SrCuZnGa2 (I-4m2)

This crystal was built from SrAuZnGa2 (I-4m2) by replacing Au by Cu.

Method
Our DFT code relaxed the cell in r2SCAN, with our DFT code's soft PAW datasets, plane waves to 500 eV, Gaussian smearing of 0.1 eV. A copy was also relaxed with the hybrid HSE06 (our DFT code).

Computing times, on virtual CPUs of a shared AMD EPYC server
Method | k-points | One run
r2SCAN (our DFT code) | 8×8×8 | 50 s on 1 CPU
r2SCAN+SOC (our DFT code) | 8×8×8 | 2.2 min on 1 CPU
HSE06 (our DFT code) | 7×7×7 | 62 s on 4 CPUs
One run is the wall time to compute the 5-atom cell from scratch, at fixed geometry with those k-points, plus any analysis of its bands, orbitals and charges, which differs between methods.

The plasma energy is the unscreened one, from the bands' slopes on the Fermi surface, which was sampled on a fine grid of its own, and not on the k-mesh. It is not the plasmon's energy, which is shifted by transitions between bands. Among metals that have been measured, Drude fits to optical data mostly come within 10% of such values for simple and noble metals. They are up to about 40% lower for transition metals and their compounds, and lower still for strongly correlated ones. The mean over directions is a root mean square. The product ρλ of resistivity and mean free path follows from the Fermi surface alone, which was sampled on a fine grid of its own, and not on the k-mesh. It assumes one mean free path λ for all electrons, and gives neither ρ nor λ by itself. The smaller it is, the less resistivity a thin film's or wire's surfaces add. As a guide to real films it is rough: among metals that have been measured, fits to resistivity against thickness match it for some, and are larger for most, at times tenfold. The mean over directions is a harmonic one. HSE06 tends to make a metal's bands too wide and its moments too large, so a GGA is often nearer to measurement.

Structure
data_SrCuZnGa2
_symmetry_space_group_name_H-M 'I-4m2'
_symmetry_Int_Tables_number 119
_cell_length_a 4.335
_cell_length_b 4.335
_cell_length_c 10.384
_cell_angle_alpha 90
_cell_angle_beta 90
_cell_angle_gamma 90
loop_
_atom_site_label
_atom_site_fract_x
_atom_site_fract_y
_atom_site_fract_z
Zn1 0.5 0 0.25
Ga1 0 0 0.3733
Sr1 0 0 0
Cu1 0 0.5 0.25

Properties
Property | r2SCAN | HSE06
Formation energy (eV/atom) | −0.358 | −0.317
Volume per atom (Å³) | 19.51 | 20.14
Drude plasma energy (mean over directions), in eV | 5.87 | n/a
Resistivity times mean free path, ρλ (mean over directions), in 10⁻¹⁶ Ω m² | 11.7 | n/a

It has no band gap in r2SCAN, and the states at the Fermi level are mainly Ga p. It has none in HSE06 either. GAM in the program VASP disagrees on the formation energy, giving −0.062 eV/atom.

Stability
At 0 K, HSE06 finds no imaginary vibration at the zone centre, though the machine-learned potential PET-OMAD-S finds a vibration that is very soft or unstable.